Relaxed structures: WSi2

Biaxial strain was applied to WSi2 in the (001) plane. Positive strain is tensile. The atoms and the rest of the lattice relaxed, so that the only stress is the imposed one.

WSi2 (I4/mmm), -0.8% biaxial strain in the (001) plane, relaxed in PBE (VASP):
{"group": "I4/mmm", "cell": {"a": 3.203, "c": 7.892}, "sites": [["Si", "4e", 0, 0, 0.3342], ["W", "2a", 0, 0, 0]]}

WSi2 (I4/mmm), -1.6% biaxial strain in the (001) plane, relaxed in PBE (VASP):
{"group": "I4/mmm", "cell": {"a": 3.178, "c": 7.917}, "sites": [["Si", "4e", 0, 0, 0.334], ["W", "2a", 0, 0, 0]]}

WSi2 (I4/mmm), -2.4% biaxial strain in the (001) plane, relaxed in PBE (VASP):
{"group": "I4/mmm", "cell": {"a": 3.152, "c": 7.944}, "sites": [["Si", "4e", 0, 0, 0.3338], ["W", "2a", 0, 0, 0]]}

WSi2 (I4/mmm), -2.4% biaxial strain in the (001) plane, other dimensions held, relaxed in PBE (VASP):
{"group": "I4/mmm", "cell": {"a": 3.152, "c": 7.869}, "sites": [["Si", "4e", 0, 0, 0.3337], ["W", "2a", 0, 0, 0]]}
